Trigonal La2Ag4PbGa from first principles

This crystal was derived from La2Ag4InGa (R-3m; itself made from CeAg2In by substitution) by replacing In by Pb.

Structure relaxed by LDA in the program VASP. Relaxed separately: the machine-learned potential PET-MAD-S 1.6.

Computing times, on virtual CPUs of a shared server
Method | k-points | One run
LDA (VASP) | 8×8×8 | 2.8 min on 4 CPUs
r2SCAN+D3(BJ) (VASP) | 8×8×8 | 7.9 min on 4 CPUs
PET-MAD-S 1.6 | n/a | under 1 s on 1 CPU
One run is the wall time to compute the 8-atom cell from scratch, at fixed geometry with those k-points, plus any analysis of its bands, orbitals and charges, which differs between methods.

A machine-learned potential finds that this structure, once disturbed, distorts and gains at least 17 meV per atom. The density of states is a broadened average over interpolated bands, and can be 20% or more from the value at the Fermi level itself.

Trigonal, R-3m (No. 166, hexagonal axes), with a = 4.975 Å, c = 24.099 Å
Ga 3a (0, 0, 0)
Ag 6c (0, 0, 0.1156), 6c (0, 0, 0.3693)
Pb 3b (0, 0, 1/2)
La 6c (0, 0, 0.2476)

Property | LDA | PET-MAD-S 1.6
Formation energy (eV/atom) | −0.309 | −0.314
Volume per atom (Å³) | 21.52 | 23.06
Density of states at E_F (states/eV per atom) | 0.30 | n/a

It has no band gap in LDA.

At 0 K, PET-MAD-S 1.6 finds it unstable against strain.